Relaxed structures: Y3ScPt12

In Y3ScPt12, one Y atom in 6 (site 2 of 2) was replaced by Ca or Zr. All runs used one cell of 32 atoms, in which the atoms and the lattice relaxed.

Y3ScPt12 (P4/mmm), relaxed in r2SCAN (VASP):
{"group": "P4/mmm", "cell": {"a": 4.073, "c": 16.268}, "sites": [["Pt", "1c", 0.5, 0.5, 0], ["Pt", "1d", 0.5, 0.5, 0.5], ["Pt", "2h", 0.5, 0.5, 0.254], ["Pt", "4i", 0, 0.5, 0.127], ["Pt", "4i", 0, 0.5, 0.3815], ["Sc", "1b", 0, 0, 0.5], ["Y", "1a", 0, 0, 0], ["Y", "2g", 0, 0, 0.2532]]}

Y3ScPt12 (P4/mmm), relaxed in PBEsol (VASP):
{"group": "P4/mmm", "cell": {"a": 4.036, "c": 16.126}, "sites": [["Pt", "1c", 0.5, 0.5, 0], ["Pt", "1d", 0.5, 0.5, 0.5], ["Pt", "2h", 0.5, 0.5, 0.2538], ["Pt", "4i", 0, 0.5, 0.1268], ["Pt", "4i", 0, 0.5, 0.381], ["Sc", "1b", 0, 0, 0.5], ["Y", "1a", 0, 0, 0], ["Y", "2g", 0, 0, 0.253]]}

Ca substituting for Y (site 2 of 2) in Y3ScPt12 (P4/mmm), 1 in 6, relaxed in r2SCAN (VASP):
{"group": "I4mm", "cell": {"a": 5.757, "c": 32.486}, "sites": [["Ca", "2a", 0, 0, 0.1268], ["Pt", "4b", 0, 0.5, 0.0001], ["Pt", "4b", 0, 0.5, 0.127], ["Pt", "4b", 0, 0.5, 0.2498], ["Pt", "4b", 0, 0.5, 0.373], ["Pt", "8c", 0.2497, 0.2497, 0.6906], ["Pt", "8c", 0.2499, 0.2499, 0.4367], ["Pt", "8c", 0.2499, 0.2499, 0.8091], ["Pt", "8c", 0.25, 0.25, 0.0636], ["Sc", "2a", 0, 0, 0.2498], ["Sc", "2a", 0, 0, 0.7493], ["Y", "2a", 0, 0, 0.0002], ["Y", "2a", 0, 0, 0.3733], ["Y", "2a", 0, 0, 0.5006], ["Y", "2a", 0, 0, 0.6266], ["Y", "2a", 0, 0, 0.8734]]}

Ca substituting for Y (site 2 of 2) in Y3ScPt12 (P4/mmm), 1 in 6, relaxed in PBEsol (VASP):
{"group": "I4mm", "cell": {"a": 5.704, "c": 32.203}, "sites": [["Ca", "2a", 0, 0, 0.1266], ["Pt", "4b", 0, 0.5, 0.0001], ["Pt", "4b", 0, 0.5, 0.1269], ["Pt", "4b", 0, 0.5, 0.2498], ["Pt", "4b", 0, 0.5, 0.3731], ["Pt", "8c", 0.2498, 0.2498, 0.6904], ["Pt", "8c", 0.25, 0.25, 0.0635], ["Pt", "8c", 0.25, 0.25, 0.4367], ["Pt", "8c", 0.25, 0.25, 0.8093], ["Sc", "2a", 0, 0, 0.2497], ["Sc", "2a", 0, 0, 0.7493], ["Y", "2a", 0, 0, 0.0003], ["Y", "2a", 0, 0, 0.3735], ["Y", "2a", 0, 0, 0.5006], ["Y", "2a", 0, 0, 0.6264], ["Y", "2a", 0, 0, 0.8735]]}

Zr substituting for Y (site 2 of 2) in Y3ScPt12 (P4/mmm), 1 in 6, relaxed in r2SCAN (VASP):
{"group": "I4mm", "cell": {"a": 5.746, "c": 32.44}, "sites": [["Pt", "4b", 0, 0.5, 0.001], ["Pt", "4b", 0, 0.5, 0.127], ["Pt", "4b", 0, 0.5, 0.2491], ["Pt", "4b", 0, 0.5, 0.373], ["Pt", "8c", 0.2462, 0.2462, 0.1892], ["Pt", "8c", 0.2466, 0.2466, 0.065], ["Pt", "8c", 0.2494, 0.2494, 0.4369], ["Pt", "8c", 0.2495, 0.2495, 0.8089], ["Sc", "2a", 0, 0, 0.25], ["Sc", "2a", 0, 0, 0.7495], ["Y", "2a", 0, 0, 0.0001], ["Y", "2a", 0, 0, 0.3732], ["Y", "2a", 0, 0, 0.5005], ["Y", "2a", 0, 0, 0.6268], ["Y", "2a", 0, 0, 0.8735], ["Zr", "2a", 0, 0, 0.1265]]}

Zr substituting for Y (site 2 of 2) in Y3ScPt12 (P4/mmm), 1 in 6, relaxed in PBEsol (VASP):
{"group": "I4mm", "cell": {"a": 5.697, "c": 32.162}, "sites": [["Pt", "4b", 0, 0.5, 0.0008], ["Pt", "4b", 0, 0.5, 0.1269], ["Pt", "4b", 0, 0.5, 0.2492], ["Pt", "4b", 0, 0.5, 0.3731], ["Pt", "8c", 0.2466, 0.2466, 0.1892], ["Pt", "8c", 0.247, 0.247, 0.0648], ["Pt", "8c", 0.2496, 0.2496, 0.4369], ["Pt", "8c", 0.2496, 0.2496, 0.8091], ["Sc", "2a", 0, 0, 0.25], ["Sc", "2a", 0, 0, 0.7496], ["Y", "2a", 0, 0, 0.0001], ["Y", "2a", 0, 0, 0.3734], ["Y", "2a", 0, 0, 0.5004], ["Y", "2a", 0, 0, 0.6267], ["Y", "2a", 0, 0, 0.8736], ["Zr", "2a", 0, 0, 0.1264]]}
